Relaxed structures: La6P5S

In La6P5S, one La atom in 18 (site 2 of 2) was replaced by Y, Nd or Hf. All runs used one cell of 36 atoms, in which the atoms and the lattice relaxed.

La6P5S (C2/m), relaxed in PBEsol:
{"group": "C2/m", "cell": {"a": 7.291, "b": 12.624, "c": 7.292, "beta": 109.48}, "sites": [["La", "4i", 0.2486, 0, 0.7517], ["La", "8j", 0.2486, 0.1676, 0.2487], ["P", "2a", 0, 0, 0], ["P", "4g", 0, 0.3336, 0], ["P", "4h", 0, 0.1669, 0.5], ["S", "2d", 0, 0.5, 0.5]]}

La6P5S (C2/m), relaxed in HSE06:
{"group": "C2/m", "cell": {"a": 7.367, "b": 12.755, "c": 7.368, "beta": 109.5}, "sites": [["La", "4i", 0.2476, 0, 0.7525], ["La", "8j", 0.2478, 0.1683, 0.2482], ["P", "2a", 0, 0, 0], ["P", "4g", 0, 0.3338, 0], ["P", "4h", 0, 0.1668, 0.5], ["S", "2d", 0, 0.5, 0.5]]}

Y substituting for La (site 2 of 2) in La6P5S (C2/m), 1 in 18, relaxed in r2SCAN:
36
Lattice="-1.227 -6.3822 -6.9499 -1.2286 6.3867 -6.9537 9.8333 0.0008 -6.9524" pbc="T T T"
La 4.96 0.015 -19.127
P 6.155 -2.125 -17.372
P 6.213 2.136 -17.405
La 7.398 -4.234 -15.614
La 7.369 0 -15.625
La 7.401 4.245 -15.629
P 4.921 0.005 -13.905
P -2.422 0.056 -13.86
La 6.151 -2.152 -12.172
La 2.467 0.009 -12.185
La 6.138 2.15 -12.176
S -0.037 0.065 -10.48
P 3.687 -2.131 -10.425
S 7.381 0 -10.421
P 3.686 2.131 -10.432
La 4.932 -4.236 -8.676
La 1.233 -2.147 -8.674
La 4.896 0.001 -8.674
La 1.23 2.144 -8.694
La 4.928 4.239 -8.68
P 6.15 -2.122 -6.952
P 2.454 -0.001 -6.958
P 2.454 4.263 -6.96
P 2.396 -4.263 -6.925
P -1.199 -2.165 -6.913
P -1.226 2.125 -6.949
P 6.149 2.122 -6.949
Y -0.02 -4.218 -5.238
La 3.661 -2.157 -5.231
La 0.022 -0.012 -5.229
La 3.676 2.145 -5.228
La -0.007 4.254 -5.224
P 1.196 -2.182 -3.518
S 4.915 0 -3.475
P 1.228 2.129 -3.477
La 2.424 -0.006 -1.722

Y substituting for La (site 2 of 2) in La6P5S (C2/m), 1 in 18, relaxed in PBEsol:
36
Lattice="-1.21 -6.2897 -6.8501 -1.2112 6.2939 -6.8537 9.6904 0.001 -6.8516" pbc="T T T"
La 4.878 0.015 -18.845
P 6.064 -2.096 -17.121
P 6.121 2.106 -17.15
La 7.285 -4.18 -15.392
La 7.271 -0.002 -15.401
La 3.644 2.113 -15.408
La 7.29 4.194 -15.402
P 4.849 0.003 -13.703
P -2.389 0.054 -13.661
La 6.065 -2.113 -11.991
La 2.421 0.01 -12.007
La 6.053 2.111 -11.996
P 3.633 -2.099 -10.277
S 7.274 0.001 -10.27
S -0.036 0.063 -10.329
P 3.632 2.101 -10.282
P -0.031 4.144 -10.321
La 1.208 -2.106 -8.557
La 4.832 0.002 -8.553
La 1.208 2.106 -8.571
La 4.852 4.185 -8.557
P 2.418 0 -6.858
P 2.418 4.198 -6.86
P 2.362 -4.199 -6.831
P -1.184 -2.135 -6.815
P 6.06 -2.092 -6.849
P -1.207 2.096 -6.848
P 6.06 2.094 -6.848
Y -0.015 -4.166 -5.158
La 3.611 -2.119 -5.154
La 3.626 2.107 -5.15
La 0.013 -0.012 -5.149
La -0.003 4.199 -5.146
S 4.843 -0.001 -3.426
P 1.209 2.099 -3.428
La 2.395 -0.009 -1.706

Y substituting for La (site 2 of 2) in La6P5S (C2/m), 1 in 18, relaxed in HSE06:
36
Lattice="-1.2213 -6.3548 -6.9203 -1.2233 6.3596 -6.9244 9.7924 0.0007 -6.9235" pbc="T T T"
La 4.94 0.015 -19.048
P 6.13 -2.115 -17.299
P 6.187 2.127 -17.331
La 7.338 0 -15.558
La 7.37 4.227 -15.563
La 7.367 -4.215 -15.55
P 4.901 0.005 -13.846
P -2.412 0.055 -13.802
La 6.124 -2.142 -12.121
La 2.459 0.009 -12.134
La 6.112 2.142 -12.125
P 3.673 -2.121 -10.382
S 7.351 0 -10.378
S -0.035 0.064 -10.434
P 3.671 2.122 -10.388
La 1.227 2.136 -8.656
La 4.912 -4.217 -8.64
La 1.23 -2.139 -8.637
La 4.875 0.001 -8.637
La 4.908 4.22 -8.643
P 2.389 -4.245 -6.897
P -1.195 -2.154 -6.886
P 6.124 -2.113 -6.922
P 2.444 -0.001 -6.928
P -1.22 2.117 -6.92
P 6.124 2.114 -6.92
P 2.444 4.244 -6.931
Y -0.02 -4.199 -5.216
La 3.647 -2.148 -5.208
La 0.023 -0.011 -5.208
La 3.66 2.137 -5.206
La -0.007 4.234 -5.202
P 1.192 -2.171 -3.502
S 4.895 0 -3.461
P 1.223 2.119 -3.462
La 2.413 -0.007 -1.715

Hf substituting for La (site 2 of 2) in La6P5S (C2/m), 1 in 18, relaxed in r2SCAN:
36
Lattice="-1.2209 -6.3463 -6.9122 -1.2265 6.3618 -6.9255 9.7839 0.0029 -6.9165" pbc="T T T"
La 4.945 0.039 -19.022
P 6.308 2.145 -17.39
P 6.133 -2.098 -17.274
La 3.687 2.148 -15.554
La 7.358 -4.214 -15.529
La 7.353 0.001 -15.544
La 7.371 4.24 -15.55
P 4.899 -4.231 -13.822
P 4.901 0.015 -13.84
La -1.222 -2.093 -12.104
La 6.119 -2.138 -12.096
La 2.434 0.017 -12.124
La 6.108 2.147 -12.115
S -0.072 0.125 -10.473
P 3.668 -2.122 -10.369
S 7.35 0.003 -10.361
P 3.66 2.126 -10.388
S 3.659 6.362 -10.38
La 1.212 2.127 -8.67
La 1.224 -2.133 -8.638
La 4.872 0.004 -8.63
La 4.9 4.226 -8.641
P 6.126 -2.11 -6.917
P 2.433 0 -6.93
P -1.219 2.123 -6.919
P 2.429 4.248 -6.941
P -1.127 -6.182 -6.785
P 2.256 -4.238 -6.826
P -1.138 -2.253 -6.79
Hf -0.06 -4.122 -5.261
La 3.628 -2.154 -5.213
La 0.021 -0.007 -5.2
La 3.655 2.131 -5.205
P 1.12 -2.271 -3.594
P 1.217 2.113 -3.46
La 2.401 -0.01 -1.717

Hf substituting for La (site 2 of 2) in La6P5S (C2/m), 1 in 18, relaxed in PBEsol:
36
Lattice="-1.2032 -6.256 -6.815 -1.2067 6.268 -6.8254 9.6452 0.003 -6.8198" pbc="T T T"
La 4.87 0.036 -18.744
P 6.217 2.11 -17.13
P 6.047 -2.073 -17.03
La 7.252 -4.159 -15.312
La 7.259 -0.007 -15.319
La 3.632 2.108 -15.336
La 7.269 4.192 -15.321
P 4.832 -4.17 -13.626
P 4.835 0.008 -13.639
P 4.833 4.19 -13.641
La 2.394 0.019 -11.955
La -1.2 -2.059 -11.932
La 6.041 -2.104 -11.919
La 6.027 2.107 -11.938
S -0.08 0.142 -10.342
P 3.613 -2.088 -10.225
S 7.246 0.003 -10.214
P 3.609 2.095 -10.241
S 3.61 6.265 -10.235
La 1.198 -2.091 -8.525
La 4.811 0.004 -8.513
La 1.193 2.091 -8.55
La 4.828 4.169 -8.52
P 2.398 0 -6.833
P -1.198 2.093 -6.817
P 2.397 4.181 -6.841
P -1.114 -6.102 -6.694
P 2.229 -4.176 -6.744
P -1.123 -2.22 -6.699
Hf -0.042 -4.093 -5.168
La 3.581 -2.117 -5.141
La 0.012 -0.012 -5.123
La 3.608 2.094 -5.128
P 1.11 -2.234 -3.538
P 1.199 2.084 -3.413
La 2.371 -0.02 -1.708

Hf substituting for La (site 2 of 2) in La6P5S (C2/m), 1 in 18, relaxed in HSE06:
36
Lattice="-1.2151 -6.3191 -6.8837 -1.2208 6.334 -6.8964 9.743 0.0025 -6.8886" pbc="T T T"
La 4.923 0.037 -18.945
P 6.276 2.134 -17.313
P 6.108 -2.09 -17.204
La 7.328 -4.195 -15.467
La 7.321 0 -15.477
La 3.673 2.139 -15.49
La 7.34 4.222 -15.483
P 4.88 -4.214 -13.766
P 4.881 0.013 -13.782
La -1.216 -2.087 -12.055
La 2.428 0.016 -12.075
La 6.082 2.137 -12.066
La 6.093 -2.129 -12.047
S -0.076 0.133 -10.437
P 3.652 -2.112 -10.327
S 7.319 0.002 -10.318
P 3.645 2.116 -10.345
S 3.645 6.333 -10.337
La 1.222 -2.126 -8.601
La 4.851 0.003 -8.594
La 1.209 2.118 -8.632
La 4.88 4.206 -8.605
P 6.1 -2.101 -6.888
P 2.423 -0.001 -6.901
P -1.213 2.114 -6.89
P 2.42 4.228 -6.911
P -1.125 -6.163 -6.762
P 2.254 -4.221 -6.802
P -1.136 -2.238 -6.768
Hf -0.055 -4.112 -5.233
La 3.615 -2.145 -5.192
La 0.022 -0.007 -5.18
La 3.641 2.123 -5.183
P 1.119 -2.255 -3.574
P 1.213 2.105 -3.445
La 2.392 -0.012 -1.712
